Computed properties of TaMnB2 (Amm2)

This crystal was modelled from VMnB2 (Amm2; itself made from CrB by substitution) by replacing V by Ta.

How was it computed?
Structure relaxed by PBEsol in a DFT program. Also run on that structure: r2SCAN. Relaxed separately: the machine-learned potential PET-OMat-S.

Computing times, on virtual CPUs of a shared Intel Xeon (Granite Rapids) server
Method | k-points | One run
PBEsol | 14×14×14 | 2.9 min on 2 CPUs
r2SCAN | 14×14×14 | 2.3 min on 2 CPUs
PET-OMat-S | n/a | under 1 s on 1 CPU
One run is the wall time to compute the 4-atom cell from scratch, at fixed geometry with those k-points, plus any analysis of its bands, orbitals and charges, which differs between methods.

The density of states is a broadened average over interpolated bands, and can be 20% or more from the value at the Fermi level itself. The formation energy's elemental references include antiferromagnetic fcc Mn. The Fermi velocity is from interpolated bands, which at times puts it 10 to 20% too low. Bulk TaMnB2 was computed with parallel spins. At its relaxed geometry under PBEsol, the lower of two antiparallel starts ends about 20 meV per magnetic atom higher, and no other order was tried.

What does the calculation predict?
Property | PBEsol | PET-OMat-S | r2SCAN
Formation energy (eV/atom) | −0.608 | −0.581 | n/a
Spin moment per atom (μB) | 0.41 | n/a | 0.56
Volume per atom (Å³) | 9.71 | 10.04 | n/a
Bulk modulus (GPa) | n/a | 248 | n/a
Density of states at E_F (states/eV per atom) | 0.54 | n/a | 0.26
Mean Fermi velocity (10⁵ m/s) | 3.1 | n/a | 4.1

It has no band gap in PBEsol, and the states at the Fermi level are mainly Mn d and Ta d.

What is known of its stability?
At 0 K, PET-OMat-S finds no imaginary vibration in a supercell of 64 atoms.

Where are the atoms?
{"space_group": "Amm2 (No. 38)", "abc_angstrom": [3.025, 3.156, 8.141], "angles": [90, 90, 90], "sites": [["B", "2b", 0.5, 0, 0.4459], ["B", "2a", 0, 0, 0.5647], ["Ta", "2a", 0, 0, 0.8502], ["Mn", "2b", 0.5, 0, 0.1392]]}